LaNiAl3 (I-4m2)

LaNiAl3 was built from LaNiGa3 (I-4m2) by replacing Ga by Al.

The geometry is from r2SCAN (our DFT code, 500 eV cutoff) under symmetry constraints. Values from the hybrid HSE06 (our DFT code), PBEsol (our DFT code) and the machine-learned potential SevenNet-l3i5 follow a separate relaxation.

Computing times, on virtual CPUs of a shared AMD EPYC server
Method | k-points | One run
r2SCAN (our DFT code) | 9×9×9 | 48 s on 1 CPU
PBEsol (our DFT code) | 9×9×9 | 28 s on 1 CPU
LAK (VASP) | 9×9×9 | not given
rMS-RPBEl (VASP) | 9×9×9 | not given
HSE06 (our DFT code) | 7×7×7 | 77 s on 2 CPUs
SevenNet-l3i5 | n/a | under 1 s on 1 CPU
PBEsol+DMFT (w2dynamics) | 10×10×10 | not given
One run is the wall time to compute the 5-atom cell from scratch, at fixed geometry with those k-points, plus any analysis of its bands, orbitals and charges, which differs between methods. DMFT's k-points and times are for primitive cells, which can have fewer atoms, and one run covers its bands and all the iterations of its loop.

A machine-learned potential finds that this structure, once disturbed, distorts and gains at least 6 meV per atom. The properties listed below are for a state with no moment on Ni. HSE06 tends to make a metal's bands too wide and its moments too large, so a GGA is often nearer to measurement. The density of states is a broadened average over interpolated bands, and can be 20% or more from the value at the Fermi level itself.

Formation energy (eV/atom): r2SCAN gives −0.451, HSE06 gives −0.492, PBEsol gives −0.414, SevenNet-l3i5 gives −0.487
Volume per atom (Å³): r2SCAN gives 19.47, HSE06 gives 19.44, PBEsol gives 19.03, SevenNet-l3i5 gives 19.39
Density of states at E_F (states/eV per atom): r2SCAN gives 0.54, HSE06 gives 0.41, PBEsol gives 0.60
Highest phonon at Γ (cm⁻¹): r2SCAN gives 400, HSE06 gives 402, PBEsol gives 399, SevenNet-l3i5 gives 382

It has no band gap in r2SCAN, and the states at the Fermi level are mainly Al p, La d and Ni d. It has none in HSE06 either. Dynamical mean-field theory (PBEsol+DMFT in w2dynamics; U = 8.5 eV and J = 0.93 eV on Ni d; no 4f states) describes the paramagnet at 600 K. Such results depend on U and J. The paramagnet is a Fermi liquid. It has a mass enhancement of 1.2 and no large unscreened d moment.

At 0 K, r2SCAN finds no imaginary vibration at the zone centre, though PBEsol finds it unstable against strain.

data_LaNiAl3
_symmetry_space_group_name_H-M 'I-4m2'
_symmetry_Int_Tables_number 119
_cell_length_a 4.266
_cell_length_b 4.266
_cell_length_c 10.699
_cell_angle_alpha 90
_cell_angle_beta 90
_cell_angle_gamma 90
loop_
_atom_site_label
_atom_site_fract_x
_atom_site_fract_y
_atom_site_fract_z
Ni1 0.5 0 0.25
Al1 0 0.5 0.25
Al2 0 0 0.3763
La1 0 0 0